Crystal record: TaTi2N3 (P-6m2)

This crystal was modelled from TaNb2N3 (P-6m2; itself made from NbN by substitution) by replacing Nb by Ti.

Structure relaxed by PBE in the program VASP. Relaxed separately: the machine-learned potential MACE-MPA-0 and r2SCAN (VASP).

Computing times, on virtual CPUs of a shared server
Method | k-points | One run
PBE (VASP) | 14×14×4 | 5.7 min on 1 CPU
r2SCAN (VASP) | 14×14×4 | 4.7 min on 6 CPUs
MACE-MPA-0 | n/a | under 1 s on 1 CPU
One run is the wall time to compute the 6-atom cell from scratch, at fixed geometry with those k-points, plus any analysis of its bands, orbitals and charges, which differs between methods.

The plasma energy is the unscreened one, from the bands' slopes on the Fermi surface, which was sampled on a fine grid of its own, and not on the k-mesh. It is not the plasmon's energy, which is shifted by transitions between bands. Among metals that have been measured, Drude fits to optical data mostly come within 10% of such values for simple and noble metals. They are up to about 40% lower for transition metals and their compounds, and lower still for strongly correlated ones. The mean over directions is a root mean square. Spin-orbit coupling can matter with Ta: in tests on metals with 5d elements, it lowered the plasma energy by 5% typically and 17% at most. Bulk TaTi2N3 was computed with parallel spins. At its relaxed geometry under PBE, the lower of two antiparallel starts ends within 15 meV per magnetic atom, so the true order is left open.

Hexagonal, P-6m2 (No. 187), with a = 2.927 Å, c = 8.304 Å
N 1c (1/3, 2/3, 0), 2h (1/3, 2/3, 0.330)
Ti 2i (2/3, 1/3, 0.162)
Ta 1f (2/3, 1/3, 1/2)

At 0 K, MACE-MPA-0 finds no imaginary vibration in a supercell of 24 atoms.

Property | PBE | MACE-MPA-0 | r2SCAN
Formation energy (eV/atom) | −1.324 | −1.337 | n/a
Spin moment per atom (μB) | 0.20 | n/a | 0.31
Volume per atom (Å³) | 10.27 | 10.20 | n/a
Drude plasma energy (mean over directions), in eV | 3.18 | n/a | n/a

It has no band gap in PBE, and the states at the Fermi level are mainly Ti d.